Magnetic moments of Li3Fe4ZnO8 (P-1)

The starting structure is that of Li3MnNi4O8 (C2/m), with Ni replaced by Fe, and Mn replaced by Zn.

VASP relaxed the atoms and the lattice in PBE+U, with PBE PAW potentials (Li_sv, O, Fe_pv, Zn), a 520 eV cutoff, Gaussian smearing of 0.05 eV, U = 5.3 eV on Fe d and 5×5×5 k-points along the computed cell's own vectors. r2SCAN was run once at that geometry, with no U, from the same starting spins. The spins are collinear and spin–orbit coupling is left out, so no moment has an orbital part. An atom's moment is the part within a sphere round it, so the atoms' moments needn't add up to the cell's. In a test, such moments on V to Ni lay typically 0.2 to 0.4 μB from measured ordered moments. In a test, a search of spin orders like the one below ended with antiparallel spins for three in four known antiferromagnets, and with parallel ones for seven in eight ferromagnets.

Computing times, on virtual CPUs of a shared server
Method | k-points | Work | Runs | Total CPU time
PBE+U (VASP) | 5×5×5 | 1 cell of 16 atoms, relaxed | 9 | 8.1 h
r2SCAN (VASP) | 5×5×5 | 1 cell of 16 atoms, fixed geometry | 1 | 55 min
A total includes any relaxation, mostly from another method's geometry, and further runs for band edges, spin states, other properties or references, whose cells and meshes can differ.

The PBE+U formation energy is against the pure elements, each relaxed by the same method but with no U on Fe. It includes the fitted corrections of Wang et al. (2021) that the Materials Project uses: −0.687 eV for each O and −2.256 eV for each Fe. In a test on known compounds, such values lay typically 0.05 eV per atom from measured enthalpies, and over 0.18 in one case of ten. It doesn't show whether the crystal is stable against other compounds.

The crystal is triclinic (P-1). Its 16-atom cell in fractional coordinates:
a, b, c = 6.042, 6, 5.965 Å; α, β, γ = 119.21°, 120.09°, 59.49°
Li 0.5 0 0.5
Li 0 0 0.5
Li 0 0.5 0.5
O 0.2503 0.2561 0.7751
O 0.7613 0.2565 0.7575
O 0.248 0.7718 0.7684
O 0.7562 0.7603 0.7645
O 0.2438 0.2397 0.2355
O 0.752 0.2282 0.2316
O 0.2387 0.7435 0.2425
O 0.7497 0.7439 0.2249
Fe 0.5 0.5 0.5
Fe 0 0 0
Fe 0.5 0 0
Fe 0 0.5 0
Zn 0.5 0.5 0

Spin moments in μB, in the same order of atoms:
PBE+U: 0.01 0.00 0.00 0.00 0.13 −0.01 0.07 0.07 −0.01 0.13 0.00 −3.68 4.24 −4.26 4.27 0.00
r2SCAN: 0.00 0.00 0.00 0.01 0.11 −0.04 0.05 0.05 −0.04 0.11 0.01 −3.74 3.99 −4.03 4.06 0.00

Net spin moment of the 16-atom cell: PBE+U gives 1.00 μB, r2SCAN gives 0.57 μB
Formation energy: PBE+U gives −1.850 eV/atom
Volume: PBE+U gives 9.57 Å³ per atom

In PBE+U the state given has antiparallel spins that don't cancel, and a gap at the computed k-points. Its spins started with sizes of 5 μB on Fe. The crystal was first relaxed from a start with parallel spins, and two other patterns of signs were then tried at that geometry. The lower lay 52 meV per atom of Fe below the first state, so it was relaxed in its turn and is the one given. The first had parallel spins, with a net moment of 19.00 μB for this cell. An order that wasn't tried may lie lower. The relaxation kept the symmetry of the atoms and their starting spins. Any distortions of under 0.02 Å were then averaged out. The crystal started in the space group C2/m and ended in P-1. That change may belong to this one state at 0 K, and need not be seen in a sample.